Tetragonal MoRu4Al3 from first principles

The starting structure is a calculated one from the Alexandria database (agm006068047).

Method
Our DFT code relaxed the cell in r2SCAN, with our DFT code's soft PAW datasets, plane waves to 500 eV, Gaussian smearing of 0.1 eV. A copy was also relaxed with the hybrid HSE06 (our DFT code), PBEsol (our DFT code) and the machine-learned potential PET-OMAD-S.

Computing times, on virtual CPUs of a shared AMD EPYC server
Method | k-points | One run
r2SCAN (our DFT code) | 8×8×6 | 42 s on 1 CPU
r2SCAN (VASP) | 8×8×6 | not given
PBEsol (our DFT code) | 8×8×6 | 30 s on 1 CPU
LAK (VASP) | 8×8×6 | not given
OFR2 (VASP) | 8×8×6 | not given
HSE06 (our DFT code) | 7×7×5 | 54 s on 4 CPUs
HISS (our DFT code) | 7×7×5 | 57 s on 4 CPUs
PET-OMAD-S | n/a | under 1 s on 1 CPU
One run is the wall time to compute the 8-atom cell from scratch, at fixed geometry with those k-points, plus any analysis of its bands, orbitals and charges, which differs between methods.

HSE06 tends to make a metal's bands too wide and its moments too large, so a GGA is often nearer to measurement. The density of states is a broadened average over interpolated bands, and can be 20% or more from the value at the Fermi level itself.

Structure
data_MoRu4Al3
_symmetry_space_group_name_H-M 'P4/mmm'
_symmetry_Int_Tables_number 123
_cell_length_a 4.255
_cell_length_b 4.255
_cell_length_c 6.027
_cell_angle_alpha 90
_cell_angle_beta 90
_cell_angle_gamma 90
loop_
_atom_site_label
_atom_site_fract_x
_atom_site_fract_y
_atom_site_fract_z
Al1 0 0 0.5
Al2 0.5 0.5 0
Al3 0.5 0.5 0.5
Mo1 0 0 0
Ru1 0 0.5 0.2513

Properties
Property | r2SCAN | HSE06 | PBEsol | PET-OMAD-S
Formation energy (eV/atom) | −0.638 | −0.772 | −0.548 | −0.554
Volume per atom (Å³) | 13.64 | 13.46 | 13.51 | 13.48
Bulk modulus (GPa) | 245 | 255 | 245 | 227
Density of states at E_F (states/eV per atom) | 0.36 | 0.23 | 0.42 | n/a
Shear modulus (GPa) | 125 | 135 | 116 | 115
Debye temperature from elasticity (K) | 523 | 541 | 504 | 500
Highest phonon at Γ (cm⁻¹) | n/a | 389 | 374 | 371

It has no band gap in r2SCAN, and the states at the Fermi level are mainly Ru d. It has none in HSE06 or HISS either.

Stability
At 0 K, PBEsol finds no imaginary vibration at the zone centre.